Relaxed structures: Ge2HfTiO6

In Ge2HfTiO6, every Ge atom was replaced by Sn or Pb. Each began in the structure of Ge2HfTiO6, and the atoms and the lattice relaxed within its symmetry.

Ge2HfTiO6 (I4mm), unstable to distortion according to a learned potential, relaxed in r2SCAN:
{"group": "I4mm", "cell": {"a": 5.415, "c": 9.022}, "sites": [["Ge", "4b", 0, 0.5, 0.4523], ["Hf", "2a", 0, 0, 0.2457], ["O", "2a", 0, 0, 0.039], ["O", "2a", 0, 0, 0.5799], ["O", "8c", 0.2487, 0.2487, 0.8266], ["Ti", "2a", 0, 0, 0.7686]]}

Ge2HfTiO6 (I4mm), unstable to distortion according to a learned potential, relaxed in PBEsol:
{"group": "I4mm", "cell": {"a": 5.398, "c": 8.922}, "sites": [["Ge", "4b", 0, 0.5, 0.4554], ["Hf", "2a", 0, 0, 0.2471], ["O", "2a", 0, 0, 0.0373], ["O", "2a", 0, 0, 0.5755], ["O", "8c", 0.2481, 0.2481, 0.8263], ["Ti", "2a", 0, 0, 0.7679]]}

Sn2HfTiO6 (I4mm), unstable to distortion according to a learned potential, relaxed in r2SCAN:
{"group": "I4mm", "cell": {"a": 5.523, "c": 8.98}, "sites": [["Hf", "2a", 0, 0, 0.248], ["O", "2a", 0, 0, 0.0382], ["O", "2a", 0, 0, 0.5743], ["O", "8c", 0.2475, 0.2475, 0.8194], ["Sn", "4b", 0, 0.5, 0.4696], ["Ti", "2a", 0, 0, 0.7666]]}

Sn2HfTiO6 (I4mm), unstable to distortion according to a learned potential, relaxed in PBEsol:
{"group": "I4mm", "cell": {"a": 5.553, "c": 8.615}, "sites": [["Hf", "2a", 0, 0, 0.2568], ["O", "2a", 0, 0, 0.0368], ["O", "2a", 0, 0, 0.5627], ["O", "8c", 0.2454, 0.2454, 0.817], ["Sn", "4b", 0, 0.5, 0.4764], ["Ti", "2a", 0, 0, 0.767]]}

Sn2HfTiO6 (I4mm), held on the lattice of Ge2HfTiO6, relaxed in r2SCAN:
{"group": "I4mm", "cell": {"a": 5.415, "c": 9.022}, "sites": [["Hf", "2a", 0, 0, 0.2442], ["O", "2a", 0, 0, 0.0351], ["O", "2a", 0, 0, 0.5724], ["O", "8c", 0.2477, 0.2477, 0.8205], ["Sn", "4b", 0, 0.5, 0.4728], ["Ti", "2a", 0, 0, 0.7645]]}

Sn2HfTiO6 (I4mm), held on the lattice of Ge2HfTiO6, relaxed in PBEsol:
{"group": "I4mm", "cell": {"a": 5.398, "c": 8.922}, "sites": [["Hf", "2a", 0, 0, 0.2465], ["O", "2a", 0, 0, 0.0343], ["O", "2a", 0, 0, 0.5677], ["O", "8c", 0.2467, 0.2467, 0.8196], ["Sn", "4b", 0, 0.5, 0.4768], ["Ti", "2a", 0, 0, 0.7637]]}
